Relaxed structures: Sc3Ta3Al2N2

In Sc3Ta3Al2N2, one Al atom in 6 (11-fold site) was replaced by Zn, Ga or In. All runs used one cell of 30 atoms, in which the atoms and the lattice relaxed.

Zn substituting for Al (11-fold site) in Sc3Ta3Al2N2 (Amm2), 1 in 6, relaxed in PBEsol (VASP):
{"group": "Amm2", "cell": {"a": 8.611, "b": 9.707, "c": 10.985}, "sites": [["Al", "2a", 0, 0, 0.2538], ["Al", "4d", 0, 0.168, 0.7546], ["Al", "4e", 0.5, 0.1614, 0.246], ["N", "4c", 0.2456, 0, 0.002], ["N", "8f", 0.2456, 0.1669, 0.5033], ["Sc", "2b", 0.5, 0, 0.0404], ["Sc", "4c", 0.2844, 0, 0.3713], ["Sc", "4e", 0.5, 0.1649, 0.5456], ["Sc", "8f", 0.2874, 0.1658, 0.8691], ["Ta", "2a", 0, 0, 0.9604], ["Ta", "4c", 0.1915, 0, 0.6247], ["Ta", "4d", 0, 0.1672, 0.461], ["Ta", "8f", 0.1947, 0.1665, 0.1246], ["Zn", "2b", 0.5, 0, 0.747]]}

Ga substituting for Al (11-fold site) in Sc3Ta3Al2N2 (Amm2), 1 in 6, relaxed in PBEsol (VASP):
{"group": "Amm2", "cell": {"a": 8.595, "b": 9.728, "c": 10.982}, "sites": [["Al", "2a", 0, 0, 0.2545], ["Al", "4d", 0, 0.1683, 0.7543], ["Al", "4e", 0.5, 0.1619, 0.2456], ["Ga", "2b", 0.5, 0, 0.7469], ["N", "4c", 0.2454, 0, 0.0016], ["N", "8f", 0.2459, 0.1668, 0.5035], ["Sc", "2b", 0.5, 0, 0.0397], ["Sc", "4c", 0.2848, 0, 0.3715], ["Sc", "4e", 0.5, 0.1656, 0.545], ["Sc", "8f", 0.2874, 0.1669, 0.8695], ["Ta", "2a", 0, 0, 0.959], ["Ta", "4c", 0.1927, 0, 0.6255], ["Ta", "4d", 0, 0.1666, 0.4621], ["Ta", "8f", 0.194, 0.166, 0.1241]]}

In substituting for Al (11-fold site) in Sc3Ta3Al2N2 (Amm2), 1 in 6, relaxed in PBEsol (VASP):
{"group": "Amm2", "cell": {"a": 8.648, "b": 9.731, "c": 11.054}, "sites": [["Al", "2a", 0, 0, 0.254], ["Al", "4d", 0, 0.1672, 0.7544], ["Al", "4e", 0.5, 0.1648, 0.2459], ["In", "2b", 0.5, 0, 0.7474], ["N", "4c", 0.2447, 0, 0.0031], ["N", "8f", 0.2447, 0.1665, 0.5034], ["Sc", "2b", 0.5, 0, 0.0411], ["Sc", "4c", 0.2847, 0, 0.3708], ["Sc", "4e", 0.5, 0.1683, 0.5389], ["Sc", "8f", 0.2819, 0.1682, 0.8719], ["Ta", "2a", 0, 0, 0.9628], ["Ta", "4c", 0.1883, 0, 0.6227], ["Ta", "4d", 0, 0.1667, 0.4611], ["Ta", "8f", 0.1944, 0.1666, 0.1249]]}
